As4O4SSe (P2/m)

As4O4SSe was modelled from Bi4O4SSe (P2/m; itself made from Bi2O2S by substitution) by replacing Bi by As.

PBEsol: plane-wave DFT (VASP), gave the structure
PBE0@PBE: hybrid DFT (GPAW), at the PBEsol geometry

Computing times, on virtual CPUs of a shared server
Method | k-points | One run
PBEsol (VASP) | 8×8×3 | not given
PBE0@PBE (GPAW) | 5×5×2 | 4.4 min on 4 CPUs
One run is the wall time to compute the 10-atom cell from scratch, at fixed geometry with those k-points, plus any analysis of its bands, orbitals and charges, which differs between methods.

A machine-learned potential finds that this structure, once disturbed, distorts and gains at least 128 meV per atom. The PBE0@PBE k-mesh misses a band edge, which was reached by a step of 0.58 eV along the PBEsol bands. The formation energy's elemental references include the S8 molecule. A review of the runs doubts the band gap from PBE0@PBE (GPAW), as the step to a band edge, which was taken from another method's bands, may not hold here.

Monoclinic, P2/m (No. 10), with a = 4.064 Å, b = 3.464 Å, c = 10.983 Å, β = 98.4°
O 2m (0.462, 0, 0.2492), 2n (0.011, 1/2, 0.2411)
S 1a (0, 0, 0)
Se 1h (1/2, 1/2, 1/2)
As 2n (0.334, 1/2, 0.1397), 2m (0.137, 0, 0.3505)

Band gap (eV): PBEsol gives 0.60, PBE0@PBE gives 1.89
Formation energy (eV/atom): PBEsol gives −0.670
Volume per atom (Å³): PBEsol gives 15.30
Harmonic-mean electron mass (m_e): PBEsol gives 0.198
Harmonic-mean hole mass (m_e): PBEsol gives 0.74

In PBEsol the gap is indirect; the valence edge is mainly O p, As s and Se p; the conduction edge is mainly As p. The machine-learned potential MACE-MPA-0 has no result, as it relaxes the crystal to another structure.